Computed properties of TlInZn2Bi2 (Cm)

TlInZn2Bi2 was built from InSnBi (P3m1) by making a 1 + 1 superlattice of In and Tl (10-10) planes, then rearranging the Tl and In atoms into a pattern of space group Cm, then replacing Sn by Zn.

Structure relaxed by PBEsol in our DFT code. Also run on that structure: the hybrid HSE06 (our DFT code). Relaxed separately: the machine-learned potential PET-OMAD-S.

Computing times, on virtual CPUs of a shared AMD EPYC server
Method | k-points | One run
PBEsol (our DFT code) | 4×4×4 | 3.7 min on 2 CPUs
mBEEF (VASP) | 4×4×4 | not given
r2SCAN (VASP) | 4×4×4 | not given
HSE06 (our DFT code) | 4×4×4 | 2.5 min on 16 CPUs
PET-OMAD-S | n/a | under 1 s on 1 CPU
One run is the wall time to compute the 24-atom cell from scratch, at fixed geometry with those k-points, plus any analysis of its bands, orbitals and charges, which differs between methods.

The cell's proportions changed by 76% as it relaxed. HSE06 tends to make a metal's bands too wide and its moments too large, so a GGA is often nearer to measurement. The density of states is a broadened average over interpolated bands, and can be 20% or more from the value at the Fermi level itself.

Formation energy (eV/atom): PBEsol gives 0.115, PET-OMAD-S gives 0.100
Volume per atom (Å³): PBEsol gives 25.33, PET-OMAD-S gives 25.28
Density of states within 0.4 eV of E_F (states/eV per atom): PBEsol gives 0.42, HSE06 gives 0.35

It has no band gap in PBEsol. It has none in HSE06 either. Local-orbital PBEsol in the program SIESTA has no result, as its relaxation didn't settle in 14 steps.

At 0 K, PET-OMAD-S finds a vibration that is very soft or unstable. In PBEsol it is unstable against its elements.

The crystal is monoclinic, Cm (No. 8), with a = 11.804 Å, b = 16.333 Å, c = 8.220 Å, β = 129.9°. Its sites are Tl 4b (0.3186, 0.1298, 0.981), 2a (0.0544, 0, 0.444), 2a (0.5491, 0, 0.444); In 4b (0.3976, 0.3742, 0.031), 4b (0.1708, 0.2660, 0.565); Zn 4b (0.3658, 0.2615, 0.261), 2a (0.2181, 0, 0.122), 2a (0.7350, 0, 0.033), 4b (0.0868, 0.3790, 0.734), 4b (0.0072, 0.1445, 0.601); Bi 4b (0.2636, 0.1318, 0.379), 4b (0.1951, 0.3858, 0.276), 4b (0.0332, 0.2476, 0.905), 2a (0.4172, 0, 0.765), 2a (0.9337, 0, 0.738).